Computed properties of Li2WO3 (C2/c)

Li2WO3 was modelled from Li2CrO3 (Cc) by replacing Cr by W.

PBE: plane-wave DFT, gave the structure
PET-OMat-S: machine-learned potential, relaxed for itself
r2SCAN: meta-GGA DFT, at the PBE geometry

Computing times, on virtual CPUs of a shared Intel Xeon (Granite Rapids) server
Method | k-points | One run
PBE | 8×8×7 | 98 s on 1 CPU
r2SCAN | 8×8×7 | 67 s on 1 CPU
HSEsol | 5×5×4 | 93 s on 4 CPUs
PET-OMat-S | n/a | under 1 s on 1 CPU
One run is the wall time to compute the 12-atom cell from scratch, at fixed geometry with those k-points, plus any analysis of its bands, orbitals and charges, which differs between methods.

The density of states is a broadened average over interpolated bands, and can be 20% or more from the value at the Fermi level itself.

The crystal is monoclinic (C2/c). Its primitive cell in extended XYZ format, in Å:
12
Lattice="2.6839 -4.344 0.0482 2.6839 4.344 0.0482 -1.809 0 4.4752" pbc="T T T"
Li 1.809 2.038 2.325
Li 1.809 -0.765 2.325
Li 2.714 0.765 0.088
Li 2.714 -2.038 0.088
O 3.591 -0.724 1.241
O 2.686 0.724 3.478
O 0.92 -2.172 1.183
O 0.933 0.724 1.173
O 0.015 2.172 3.42
O 0.028 -0.724 3.41
W 1.809 -3.71 2.325
W 2.714 3.71 0.088

Property | Method and value
Formation energy (eV/atom) | PBE gives −1.957
Volume per atom (Å³) | PBE gives 8.76, PET-OMat-S gives 10.00
Bulk modulus (GPa) | PET-OMat-S gives 99
Density of states within 0.4 eV of E_F (states/eV per atom) | PBE gives 0.22, r2SCAN gives 0.17

It has no band gap in PBE, and the states at the Fermi level are mainly W d and O p.

At 0 K, PET-OMat-S finds a vibration that is very soft or unstable.